Relaxed structures: Cd3Zn5Se8

One point defect at a time was put into Cd3Zn5Se8: Zn vacancy (site 1 of 5); Zn-on-Cd antisite (site 2 of 3). The perfect cell has 32 atoms. Its lattice was held, and the atoms relaxed.

Cd3Zn5Se8 (Pmm2), relaxed in r2SCAN+D4:
{"group": "Pmm2", "cell": {"a": 4.094, "b": 4.094, "c": 23.494}, "sites": [["Cd", "1a", 0, 0, 0.2442], ["Cd", "1d", 0.5, 0.5, 0.3837], ["Cd", "1d", 0.5, 0.5, 0.8721], ["Se", "1b", 0, 0.5, 0.1742], ["Se", "1b", 0, 0.5, 0.4537], ["Se", "1b", 0, 0.5, 0.6861], ["Se", "1b", 0, 0.5, 0.9421], ["Se", "1c", 0.5, 0, 0.0581], ["Se", "1c", 0.5, 0, 0.314], ["Se", "1c", 0.5, 0, 0.5698], ["Se", "1c", 0.5, 0, 0.8021], ["Zn", "1a", 0, 0, 0.5115], ["Zn", "1a", 0, 0, 0.7443], ["Zn", "1a", 0, 0, 0.9999], ["Zn", "1d", 0.5, 0.5, 0.1164], ["Zn", "1d", 0.5, 0.5, 0.6279]]}

A neutral Zn vacancy (site 1 of 5) in Cd3Zn5Se8 (Pmm2), 32-atom cell, relaxed in r2SCAN:
31
Lattice="-4.1077 4.1077 0 -4.1077 -4.1077 0 4.1077 0 23.6002" pbc="T T T"
Se -6.151 0 1.278
Se -2.065 0 1.278
Zn -2.054 -2.054 2.603
Zn -2.054 2.054 2.603
Se -4.108 -2.055 4.027
Se -4.108 2.055 4.027
Cd -4.108 0 5.684
Cd 0 0 5.687
Se -6.161 0 7.355
Se -2.055 0 7.355
Cd -2.054 -2.054 9.018
Cd -2.054 2.054 9.018
Se -4.108 -2.054 10.687
Se -4.108 2.054 10.687
Zn -4.108 0 12.073
Zn 0 0 12.073
Se -2.054 0 13.462
Se 2.054 0 13.462
Zn -2.054 -2.054 14.858
Zn -2.054 2.054 14.858
Se 0 -2.053 16.242
Se 0 2.053 16.242
Zn -4.108 0 17.641
Zn 0 0 17.648
Se -2.058 0 19.015
Se 2.058 0 19.015
Cd -2.054 -2.054 20.723
Cd -2.054 2.054 20.723
Se 0 -1.987 22.357
Se 0 1.987 22.357
Zn -4.108 0 23.552

A neutral Zn vacancy (site 1 of 5) in Cd3Zn5Se8 (Pmm2), 32-atom cell, relaxed in PBEsol:
31
Lattice="-4.0842 4.0842 0 -4.0842 -4.0842 0 4.0842 0 23.3943" pbc="T T T"
Se -6.073 0 1.215
Se -2.095 0 1.215
Zn -2.042 -2.042 2.549
Zn -2.042 2.042 2.549
Se -4.084 -2.052 3.964
Se -4.084 2.052 3.964
Cd -4.084 0 5.601
Cd 0 0 5.625
Se -6.12 0 7.268
Se -2.048 0 7.268
Cd -2.042 -2.042 8.92
Cd -2.042 2.042 8.92
Se -4.084 -2.042 10.577
Se -4.084 2.042 10.577
Zn -4.084 0 11.959
Zn 0 0 11.96
Se -2.042 0 13.347
Se 2.042 0 13.347
Zn -2.042 -2.042 14.74
Zn -2.042 2.042 14.74
Se 0 -2.04 16.123
Se 0 2.04 16.123
Zn -4.084 0 17.517
Zn 0 0 17.529
Se -2.049 0 18.891
Se 2.049 0 18.891
Cd -2.042 -2.042 20.583
Cd -2.042 2.042 20.583
Se 0 -1.931 22.214
Se 0 1.931 22.214
Zn -4.084 0 23.339

A neutral Zn vacancy (site 1 of 5) in Cd3Zn5Se8 (Pmm2), 32-atom cell, relaxed in r2SCAN+D4:
31
Lattice="-4.0937 4.0937 0 -4.0937 -4.0937 0 4.0937 0 23.494" pbc="T T T"
Se -6.11 0 1.251
Se -2.078 0 1.251
Zn -2.047 -2.047 2.575
Zn -2.047 2.047 2.575
Se -4.094 -2.052 3.993
Se -4.094 2.052 3.993
Cd -4.094 0 5.643
Cd 0 0 5.655
Se -6.137 0 7.314
Se -2.05 0 7.314
Cd -2.047 -2.047 8.974
Cd -2.047 2.047 8.974
Se -4.094 -2.047 10.639
Se -4.094 2.047 10.639
Zn -4.094 0 12.02
Zn 0 0 12.021
Se -2.047 0 13.405
Se 2.047 0 13.405
Zn -2.047 -2.047 14.796
Zn -2.047 2.047 14.796
Se 0 -2.045 16.176
Se 0 2.045 16.176
Zn -4.094 0 17.569
Zn 0 0 17.579
Se -2.052 0 18.941
Se 2.052 0 18.941
Cd -2.047 -2.047 20.644
Cd -2.047 2.047 20.644
Se 0 -1.965 22.276
Se 0 1.965 22.276
Zn -4.094 0 23.452

A neutral Zn-on-Cd antisite (site 2 of 3) in Cd3Zn5Se8 (Pmm2), 32-atom cell, relaxed in r2SCAN:
32
Lattice="-4.1077 4.1077 0 -4.1077 -4.1077 0 4.1077 0 23.6002" pbc="T T T"
Zn -4.108 0 0.035
Zn 0 0 0.035
Se -6.161 0.005 1.428
Se -2.054 -0.005 1.428
Zn -2.054 -2.054 2.832
Zn -2.054 2.054 2.81
Se -4.119 -2.054 4.205
Se -4.097 2.054 4.205
Cd -4.108 0 5.875
Cd 0 0 5.875
Se -2.054 -0.116 7.539
Se -6.161 0.116 7.539
Cd -2.054 2.054 9.039
Zn -2.054 -2.054 9.065
Se -4.01 -2.054 10.575
Se -4.206 2.054 10.575
Zn -4.108 0 11.96
Zn 0 0 11.96
Se -2.054 0.015 13.353
Se 2.054 -0.015 13.353
Zn -2.054 -2.054 14.731
Zn -2.054 2.054 14.759
Se -0.006 -2.054 16.136
Se 0.006 2.054 16.136
Zn -4.108 0 17.529
Zn 0 0 17.529
Se -2.054 0.003 18.912
Se 2.054 -0.003 18.912
Cd -2.054 -2.054 20.579
Cd -2.054 2.054 20.586
Se -0.002 -2.054 22.252
Se 0.002 2.054 22.252

A neutral Zn-on-Cd antisite (site 2 of 3) in Cd3Zn5Se8 (Pmm2), 32-atom cell, relaxed in PBEsol:
32
Lattice="-4.0842 4.0842 0 -4.0842 -4.0842 0 4.0842 0 23.3943" pbc="T T T"
Zn -4.084 0 0.033
Zn 0 0 0.033
Se -6.126 0.005 1.417
Se -2.042 -0.005 1.417
Zn -2.042 -2.042 2.812
Zn -2.042 2.042 2.789
Se -4.095 -2.042 4.173
Se -4.073 2.042 4.173
Cd -4.084 0 5.824
Cd 0 0 5.824
Se -2.042 -0.113 7.468
Se -6.126 0.113 7.468
Zn -2.042 -2.042 8.98
Cd -2.042 2.042 8.953
Se -3.989 -2.042 10.476
Se -4.179 2.042 10.476
Zn -4.084 0 11.851
Zn 0 0 11.851
Se -2.042 0.015 13.235
Se 2.042 -0.015 13.235
Zn -2.042 -2.042 14.602
Zn -2.042 2.042 14.631
Se -0.006 -2.042 15.999
Se 0.006 2.042 15.999
Zn -4.084 0 17.382
Zn 0 0 17.382
Se -2.042 0.003 18.755
Se 2.042 -0.003 18.755
Cd -2.042 -2.042 20.401
Cd -2.042 2.042 20.409
Se -0.003 -2.042 22.055
Se 0.003 2.042 22.055

A neutral Zn-on-Cd antisite (site 2 of 3) in Cd3Zn5Se8 (Pmm2), 32-atom cell, relaxed in r2SCAN+D4:
32
Lattice="-4.0937 4.0937 0 -4.0937 -4.0937 0 4.0937 0 23.494" pbc="T T T"
Zn -4.094 0 0.035
Zn 0 0 0.035
Se -6.141 0.005 1.421
Se -2.047 -0.005 1.421
Zn -2.047 -2.047 2.819
Zn -2.047 2.047 2.796
Se -4.105 -2.047 4.184
Se -4.082 2.047 4.184
Cd -4.094 0 5.849
Cd 0 0 5.849
Se -2.047 -0.117 7.506
Se -6.141 0.117 7.506
Zn -2.047 -2.047 9.027
Cd -2.047 2.047 8.999
Se -3.996 -2.047 10.529
Se -4.192 2.047 10.529
Zn -4.094 0 11.908
Zn 0 0 11.908
Se -2.047 0.016 13.294
Se 2.047 -0.016 13.294
Zn -2.047 -2.047 14.663
Zn -2.047 2.047 14.693
Se -0.007 -2.047 16.063
Se 0.007 2.047 16.063
Zn -4.094 0 17.449
Zn 0 0 17.449
Se -2.047 0.003 18.826
Se 2.047 -0.003 18.826
Cd -2.047 -2.047 20.485
Cd -2.047 2.047 20.493
Se -0.003 -2.047 22.152
Se 0.003 2.047 22.152
